Crystal record: Cd7S5Se2 (C2/m)

This crystal was modelled from Pb7S5Se2 (C2/m; itself made from PbS by substitution) by replacing Pb by Cd.

How was it computed?
We optimised the atoms and lattice with plane-wave r2SCAN, keeping the symmetry. We then ran the hybrid HSE06 on the result. For comparison we relaxed it with PBEsol and the machine-learned potential MACE-MPA-0.

Computing times, on virtual CPUs of a shared AMD EPYC server
Method | k-points | One run
r2SCAN | 8×8×4 | 2 min on 2 CPUs
PBEsol | 8×8×4 | 80 s on 2 CPUs
HSE06 | 4×4×2 | 2.2 min on 2 CPUs
MACE-MPA-0 | n/a | under 1 s on 1 CPU
One run is the wall time to compute the 14-atom cell from scratch, at fixed geometry with those k-points, plus any analysis of its bands, orbitals and charges, which differs between methods.

The formation energy's elemental references include the S8 molecule. The density of states is a broadened average over interpolated bands, and can be 20% or more from the value at the Fermi level itself.

What does the calculation predict?
Property | Method and value
Band gap (eV) | r2SCAN gives 0.30, HSE06 gives 0.69, PBEsol gives 0.00
Formation energy (eV/atom) | r2SCAN gives −0.716, PBEsol gives −0.531, MACE-MPA-0 gives −0.502
Volume per atom (Å³) | r2SCAN gives 21.06, PBEsol gives 20.42, MACE-MPA-0 gives 21.70
Bulk modulus (GPa) | MACE-MPA-0 gives 65
Density of states within 0.4 eV of E_F (states/eV per atom) | PBEsol gives 0.20

In r2SCAN the gap is indirect; the valence edge is mainly Se p; the conduction edge is mainly Cd s.

What is known of its stability?
At 0 K, MACE-MPA-0 finds no imaginary vibration in a supercell of 28 atoms.

Where are the atoms?
The crystal is monoclinic, C2/m (No. 12), with a = 17.010 Å, b = 3.907 Å, c = 9.570 Å, β = 112.0°. Its sites are S 2b (0, 1/2, 0), 4i (0.2147, 0, 0.144), 4i (0.3560, 0, 0.576); Se 4i (0.0734, 0, 0.716); Cd 4i (0.3536, 0, 0.059), 4i (0.0736, 0, 0.211), 4i (0.2152, 0, 0.637), 2d (0, 1/2, 1/2).